Orthorhombic HfTi3S4O4 from first principles

This crystal was modelled from HfTi3O8 (Cmmm; itself made from TiO2 by substitution) by replacing 50% of the O by S in an ordered pattern.

PBE: plane-wave DFT (VASP), gave the structure
SevenNet-l3i5: machine-learned potential, relaxed for itself

Computing times, on virtual CPUs of a shared server
Method | k-points | One run
PBE (VASP) | 5×5×4 | not given
SCAN (GPAW) | 5×5×4 | 24 min on 8 CPUs
SevenNet-l3i5 | n/a | under 1 s on 1 CPU
One run is the wall time to compute the 12-atom cell from scratch, at fixed geometry with those k-points, plus any analysis of its bands, orbitals and charges, which differs between methods.

The cell's proportions changed by 30% as it relaxed. A machine-learned potential finds that this structure, once disturbed, distorts and gains at least 53 meV per atom. The formation energy's elemental references include the S8 molecule.

Orthorhombic, Cmmm (No. 65), with a = 6.694 Å, b = 8.645 Å, c = 6.254 Å
S 8n (0, 0.286, 0.260)
O 4g (0.184, 0, 0), 4h (0.187, 0, 1/2)
Ti 4k (0, 0, 0.253), 2c (0, 1/2, 1/2)
Hf 2b (0, 1/2, 0)

Hf has 2 O at 2.12 and 4 S at 2.46 Å.

Property | Method and value
Formation energy (eV/atom) | PBE gives −2.052, SevenNet-l3i5 gives −1.991
Volume per atom (Å³) | PBE gives 15.08, SevenNet-l3i5 gives 15.18

It has no band gap in PBE.

At 0 K, PBE finds it unstable, with imaginary vibration at the zone centre (down to 240i cm⁻¹).